Relaxed structures: BaAg2Sb2

In BaAg2Sb2, one Ba atom in 6 was replaced by Ca, Sr or La. All runs used one cell of 30 atoms, in which the atoms and the lattice relaxed.

BaAg2Sb2 (Cmme), relaxed in r2SCAN:
{"group": "Cmme", "cell": {"a": 6.838, "b": 6.849, "c": 11.67}, "sites": [["Ag", "4a", 0.25, 0, 0], ["Ag", "4g", 0, 0.25, 0.3667], ["Ba", "4g", 0, 0.25, 0.7584], ["Sb", "4b", 0.25, 0, 0.5], ["Sb", "4g", 0, 0.25, 0.1319]]}

BaAg2Sb2 (Cmme), relaxed in PBEsol:
{"group": "Cmme", "cell": {"a": 6.744, "b": 6.756, "c": 11.477}, "sites": [["Ag", "4a", 0.25, 0, 0], ["Ag", "4g", 0, 0.25, 0.3665], ["Ba", "4g", 0, 0.25, 0.7583], ["Sb", "4b", 0.25, 0, 0.5], ["Sb", "4g", 0, 0.25, 0.1309]]}

BaAg2Sb2 (Cmme), relaxed in HSE06:
{"group": "Cmme", "cell": {"a": 6.776, "b": 6.781, "c": 11.893}, "sites": [["Ag", "4a", 0.25, 0, 0], ["Ag", "4g", 0, 0.25, 0.6368], ["Ba", "4g", 0, 0.25, 0.2407], ["Sb", "4b", 0.25, 0, 0.5], ["Sb", "4g", 0, 0.25, 0.8671]]}

Ca substituting for Ba in BaAg2Sb2 (Cmme), 1 in 6, relaxed in r2SCAN:
{"group": "Cmm2", "cell": {"a": 6.764, "b": 20.236, "c": 11.847}, "sites": [["Ag", "2a", 0, 0, 0.6381], ["Ag", "2b", 0, 0.5, 0.3651], ["Ag", "4c", 0.25, 0.25, 0.0026], ["Ag", "4e", 0, 0.1621, 0.3639], ["Ag", "4e", 0, 0.3327, 0.6364], ["Ag", "8f", 0.2452, 0.4176, 0.0008], ["Ba", "2b", 0, 0.5, 0.7578], ["Ba", "4e", 0, 0.1667, 0.7594], ["Ba", "4e", 0, 0.3332, 0.2442], ["Ca", "2a", 0, 0, 0.2114], ["Sb", "2a", 0, 0, 0.8688], ["Sb", "2b", 0, 0.5, 0.1372], ["Sb", "4c", 0.25, 0.25, 0.4985], ["Sb", "4e", 0, 0.1636, 0.1342], ["Sb", "4e", 0, 0.3328, 0.8679], ["Sb", "8f", 0.2494, 0.4174, 0.501]]}

Ca substituting for Ba in BaAg2Sb2 (Cmme), 1 in 6, relaxed in PBEsol:
{"group": "Cmm2", "cell": {"a": 6.671, "b": 19.989, "c": 11.65}, "sites": [["Ag", "2a", 0, 0, 0.6371], ["Ag", "2b", 0, 0.5, 0.3647], ["Ag", "4c", 0.25, 0.25, 0.0022], ["Ag", "4e", 0, 0.1631, 0.3636], ["Ag", "4e", 0, 0.3327, 0.6366], ["Ag", "8f", 0.2474, 0.4179, 0.0011], ["Ba", "2b", 0, 0.5, 0.7579], ["Ba", "4e", 0, 0.1667, 0.7594], ["Ba", "4e", 0, 0.3334, 0.2436], ["Ca", "2a", 0, 0, 0.2175], ["Sb", "2a", 0, 0, 0.8686], ["Sb", "2b", 0, 0.5, 0.1357], ["Sb", "4c", 0.25, 0.25, 0.4985], ["Sb", "4e", 0, 0.1644, 0.1329], ["Sb", "4e", 0, 0.3332, 0.869], ["Sb", "8f", 0.2494, 0.4171, 0.5006]]}

Ca substituting for Ba in BaAg2Sb2 (Cmme), 1 in 6, relaxed in HSE06:
{"group": "Cmm2", "cell": {"a": 6.743, "b": 20.117, "c": 11.971}, "sites": [["Ag", "2a", 0, 0, 0.6396], ["Ag", "2b", 0, 0.5, 0.3628], ["Ag", "4c", 0.25, 0.25, 0.0027], ["Ag", "4e", 0, 0.1615, 0.3625], ["Ag", "4e", 0, 0.3324, 0.6381], ["Ag", "8f", 0.2458, 0.417, 0.0004], ["Ba", "2b", 0, 0.5, 0.7596], ["Ba", "4e", 0, 0.1666, 0.7604], ["Ba", "4e", 0, 0.3333, 0.2435], ["Ca", "2a", 0, 0, 0.2086], ["Sb", "2a", 0, 0, 0.8684], ["Sb", "2b", 0, 0.5, 0.1367], ["Sb", "4c", 0.25, 0.25, 0.4984], ["Sb", "4e", 0, 0.1639, 0.1351], ["Sb", "4e", 0, 0.3326, 0.8672], ["Sb", "8f", 0.2483, 0.4173, 0.5016]]}

Sr substituting for Ba in BaAg2Sb2 (Cmme), 1 in 6, relaxed in r2SCAN:
{"group": "Cmm2", "cell": {"a": 6.792, "b": 20.39, "c": 11.76}, "sites": [["Ag", "2a", 0, 0, 0.6351], ["Ag", "2b", 0, 0.5, 0.3647], ["Ag", "4c", 0.25, 0.25, 0.0008], ["Ag", "4e", 0, 0.1647, 0.3647], ["Ag", "4e", 0, 0.333, 0.6349], ["Ag", "8f", 0.25, 0.0823, 0.001], ["Ba", "2b", 0, 0.5, 0.7578], ["Ba", "4e", 0, 0.1668, 0.7586], ["Ba", "4e", 0, 0.3333, 0.2423], ["Sb", "2a", 0, 0, 0.8671], ["Sb", "2b", 0, 0.5, 0.1342], ["Sb", "4c", 0.25, 0.25, 0.499], ["Sb", "4e", 0, 0.1653, 0.1328], ["Sb", "4e", 0, 0.3336, 0.8682], ["Sb", "8f", 0.25, 0.4172, 0.4995], ["Sr", "2a", 0, 0, 0.2368]]}

Sr substituting for Ba in BaAg2Sb2 (Cmme), 1 in 6, relaxed in PBEsol:
{"group": "Cmm2", "cell": {"a": 6.698, "b": 20.122, "c": 11.573}, "sites": [["Ag", "2a", 0, 0, 0.6351], ["Ag", "2b", 0, 0.5, 0.3646], ["Ag", "4c", 0.25, 0.25, 0.0007], ["Ag", "4e", 0, 0.165, 0.3646], ["Ag", "4e", 0, 0.333, 0.6352], ["Ag", "8f", 0.2499, 0.0825, 0.0009], ["Ba", "2b", 0, 0.5, 0.758], ["Ba", "4e", 0, 0.1667, 0.7588], ["Ba", "4e", 0, 0.3334, 0.2423], ["Sb", "2a", 0, 0, 0.8681], ["Sb", "2b", 0, 0.5, 0.133], ["Sb", "4c", 0.25, 0.25, 0.499], ["Sb", "4e", 0, 0.1657, 0.1318], ["Sb", "4e", 0, 0.3335, 0.8691], ["Sb", "8f", 0.2498, 0.417, 0.4997], ["Sr", "2a", 0, 0, 0.2363]]}

Sr substituting for Ba in BaAg2Sb2 (Cmme), 1 in 6, relaxed in HSE06:
{"group": "Cmm2", "cell": {"a": 6.756, "b": 20.235, "c": 11.92}, "sites": [["Ag", "2a", 0, 0, 0.6376], ["Ag", "2b", 0, 0.5, 0.362], ["Ag", "4c", 0.25, 0.25, 0.0009], ["Ag", "4e", 0, 0.1644, 0.3626], ["Ag", "4e", 0, 0.3329, 0.6372], ["Ag", "8f", 0.2499, 0.4173, 0.0006], ["Ba", "2b", 0, 0.5, 0.7591], ["Ba", "4e", 0, 0.1667, 0.7596], ["Ba", "4e", 0, 0.3333, 0.2417], ["Sb", "2a", 0, 0, 0.8667], ["Sb", "2b", 0, 0.5, 0.1344], ["Sb", "4c", 0.25, 0.25, 0.4989], ["Sb", "4e", 0, 0.1654, 0.1338], ["Sb", "4e", 0, 0.3334, 0.8673], ["Sb", "8f", 0.2495, 0.4172, 0.4998], ["Sr", "2a", 0, 0, 0.2344]]}

La substituting for Ba in BaAg2Sb2 (Cmme), 1 in 6, relaxed in r2SCAN:
{"group": "Cmm2", "cell": {"a": 6.788, "b": 20.328, "c": 11.736}, "sites": [["Ag", "2a", 0, 0, 0.6385], ["Ag", "2b", 0, 0.5, 0.3676], ["Ag", "4c", 0.25, 0.25, 0.0011], ["Ag", "4e", 0, 0.1647, 0.3646], ["Ag", "4e", 0, 0.3332, 0.6333], ["Ag", "8f", 0.2421, 0.4184, 0.0008], ["Ba", "2b", 0, 0.5, 0.7552], ["Ba", "4e", 0, 0.1668, 0.7583], ["Ba", "4e", 0, 0.3322, 0.2438], ["La", "2a", 0, 0, 0.2341], ["Sb", "2a", 0, 0, 0.8701], ["Sb", "2b", 0, 0.5, 0.1398], ["Sb", "4c", 0.25, 0.25, 0.498], ["Sb", "4e", 0, 0.1619, 0.1336], ["Sb", "4e", 0, 0.3333, 0.8671], ["Sb", "8f", 0.2455, 0.0817, 0.498]]}

La substituting for Ba in BaAg2Sb2 (Cmme), 1 in 6, relaxed in PBEsol:
{"group": "Cmm2", "cell": {"a": 6.69, "b": 20.074, "c": 11.54}, "sites": [["Ag", "2a", 0, 0, 0.6368], ["Ag", "2b", 0, 0.5, 0.3677], ["Ag", "4c", 0.25, 0.25, 0.0013], ["Ag", "4e", 0, 0.1647, 0.3639], ["Ag", "4e", 0, 0.333, 0.6342], ["Ag", "8f", 0.2441, 0.4188, 0.0013], ["Ba", "2b", 0, 0.5, 0.7555], ["Ba", "4e", 0, 0.1668, 0.7589], ["Ba", "4e", 0, 0.3325, 0.2426], ["La", "2a", 0, 0, 0.2343], ["Sb", "2a", 0, 0, 0.8698], ["Sb", "2b", 0, 0.5, 0.1386], ["Sb", "4c", 0.25, 0.25, 0.4979], ["Sb", "4e", 0, 0.1628, 0.1318], ["Sb", "4e", 0, 0.3336, 0.8689], ["Sb", "8f", 0.2471, 0.0825, 0.4982]]}

La substituting for Ba in BaAg2Sb2 (Cmme), 1 in 6, relaxed in HSE06:
{"group": "Cmm2", "cell": {"a": 6.764, "b": 20.227, "c": 11.84}, "sites": [["Ag", "2a", 0, 0, 0.6397], ["Ag", "2b", 0, 0.5, 0.3655], ["Ag", "4c", 0.25, 0.25, 0.0013], ["Ag", "4e", 0, 0.1642, 0.3634], ["Ag", "4e", 0, 0.333, 0.6349], ["Ag", "8f", 0.243, 0.4178, 0.0005], ["Ba", "2b", 0, 0.5, 0.7566], ["Ba", "4e", 0, 0.1668, 0.7592], ["Ba", "4e", 0, 0.3323, 0.2435], ["La", "2a", 0, 0, 0.2309], ["Sb", "2a", 0, 0, 0.8696], ["Sb", "2b", 0, 0.5, 0.1396], ["Sb", "4c", 0.25, 0.25, 0.4979], ["Sb", "4e", 0, 0.1621, 0.1346], ["Sb", "4e", 0, 0.3331, 0.8666], ["Sb", "8f", 0.2461, 0.0817, 0.4983]]}
